Relaxed structures: Sc3InN4

Biaxial strain was applied to Sc3InN4 in the (001) plane. Positive strain is tensile. The atoms and the rest of the lattice relaxed, so that the only stress is the imposed one.

Sc3InN4 (Pm-3m), -1% biaxial strain in the (001) plane, relaxed in PBEsol (VASP):
{"group": "P4/mmm", "cell": {"a": 4.479, "c": 4.554}, "sites": [["In", "1d", 0.5, 0.5, 0.5], ["N", "1a", 0, 0, 0], ["N", "1c", 0.5, 0.5, 0], ["N", "2e", 0, 0.5, 0.5], ["Sc", "1b", 0, 0, 0.5], ["Sc", "2f", 0, 0.5, 0]]}

Sc3InN4 (Pm-3m), -1% biaxial strain in the (001) plane, relaxed in LAK (VASP):
{"group": "P4/mmm", "cell": {"a": 4.538, "c": 4.616}, "sites": [["In", "1d", 0.5, 0.5, 0.5], ["N", "1a", 0, 0, 0], ["N", "1c", 0.5, 0.5, 0], ["N", "2e", 0, 0.5, 0.5], ["Sc", "1b", 0, 0, 0.5], ["Sc", "2f", 0, 0.5, 0]]}

Sc3InN4 (Pm-3m), -1% biaxial strain in the (001) plane, relaxed in LDA (CP2K):
{"group": "P4/mmm", "cell": {"a": 4.443, "c": 4.517}, "sites": [["In", "1d", 0.5, 0.5, 0.5], ["N", "1a", 0, 0, 0], ["N", "1c", 0.5, 0.5, 0], ["N", "2e", 0, 0.5, 0.5], ["Sc", "1b", 0, 0, 0.5], ["Sc", "2f", 0, 0.5, 0]]}

Sc3InN4 (Pm-3m), +1% biaxial strain in the (001) plane, relaxed in PBEsol (VASP):
{"group": "P4/mmm", "cell": {"a": 4.569, "c": 4.496}, "sites": [["In", "1d", 0.5, 0.5, 0.5], ["N", "1a", 0, 0, 0], ["N", "1c", 0.5, 0.5, 0], ["N", "2e", 0, 0.5, 0.5], ["Sc", "1b", 0, 0, 0.5], ["Sc", "2f", 0, 0.5, 0]]}

Sc3InN4 (Pm-3m), +1% biaxial strain in the (001) plane, relaxed in LAK (VASP):
{"group": "P4/mmm", "cell": {"a": 4.629, "c": 4.554}, "sites": [["In", "1d", 0.5, 0.5, 0.5], ["N", "1a", 0, 0, 0], ["N", "1c", 0.5, 0.5, 0], ["N", "2e", 0, 0.5, 0.5], ["Sc", "1b", 0, 0, 0.5], ["Sc", "2f", 0, 0.5, 0]]}

Sc3InN4 (Pm-3m), +1% biaxial strain in the (001) plane, relaxed in LDA (CP2K):
{"group": "P4/mmm", "cell": {"a": 4.532, "c": 4.459}, "sites": [["In", "1d", 0.5, 0.5, 0.5], ["N", "1a", 0, 0, 0], ["N", "1c", 0.5, 0.5, 0], ["N", "2e", 0, 0.5, 0.5], ["Sc", "1b", 0, 0, 0.5], ["Sc", "2f", 0, 0.5, 0]]}

Sc3InN4 (Pm-3m), +2% biaxial strain in the (001) plane, relaxed in PBEsol (VASP):
{"group": "P4/mmm", "cell": {"a": 4.614, "c": 4.469}, "sites": [["In", "1d", 0.5, 0.5, 0.5], ["N", "1a", 0, 0, 0], ["N", "1c", 0.5, 0.5, 0], ["N", "2e", 0, 0.5, 0.5], ["Sc", "1b", 0, 0, 0.5], ["Sc", "2f", 0, 0.5, 0]]}

Sc3InN4 (Pm-3m), +2% biaxial strain in the (001) plane, relaxed in LAK (VASP):
{"group": "P4/mmm", "cell": {"a": 4.675, "c": 4.526}, "sites": [["In", "1d", 0.5, 0.5, 0.5], ["N", "1a", 0, 0, 0], ["N", "1c", 0.5, 0.5, 0], ["N", "2e", 0, 0.5, 0.5], ["Sc", "1b", 0, 0, 0.5], ["Sc", "2f", 0, 0.5, 0]]}

Sc3InN4 (Pm-3m), +2% biaxial strain in the (001) plane, relaxed in LDA (CP2K):
{"group": "P4/mmm", "cell": {"a": 4.577, "c": 4.433}, "sites": [["In", "1d", 0.5, 0.5, 0.5], ["N", "1a", 0, 0, 0], ["N", "1c", 0.5, 0.5, 0], ["N", "2e", 0, 0.5, 0.5], ["Sc", "1b", 0, 0, 0.5], ["Sc", "2f", 0, 0.5, 0]]}

Sc3InN4 (Pm-3m), +2% biaxial strain in the (001) plane, other dimensions held, relaxed in PBEsol (VASP):
{"group": "P4/mmm", "cell": {"a": 4.614, "c": 4.524}, "sites": [["In", "1d", 0.5, 0.5, 0.5], ["N", "1a", 0, 0, 0], ["N", "1c", 0.5, 0.5, 0], ["N", "2e", 0, 0.5, 0.5], ["Sc", "1b", 0, 0, 0.5], ["Sc", "2f", 0, 0.5, 0]]}

Sc3InN4 (Pm-3m), +2% biaxial strain in the (001) plane, other dimensions held, relaxed in LAK (VASP):
{"group": "P4/mmm", "cell": {"a": 4.675, "c": 4.583}, "sites": [["In", "1d", 0.5, 0.5, 0.5], ["N", "1a", 0, 0, 0], ["N", "1c", 0.5, 0.5, 0], ["N", "2e", 0, 0.5, 0.5], ["Sc", "1b", 0, 0, 0.5], ["Sc", "2f", 0, 0.5, 0]]}

Sc3InN4 (Pm-3m), +2% biaxial strain in the (001) plane, other dimensions held, relaxed in LDA (CP2K):
{"group": "P4/mmm", "cell": {"a": 4.577, "c": 4.488}, "sites": [["In", "1d", 0.5, 0.5, 0.5], ["N", "1a", 0, 0, 0], ["N", "1c", 0.5, 0.5, 0], ["N", "2e", 0, 0.5, 0.5], ["Sc", "1b", 0, 0, 0.5], ["Sc", "2f", 0, 0.5, 0]]}
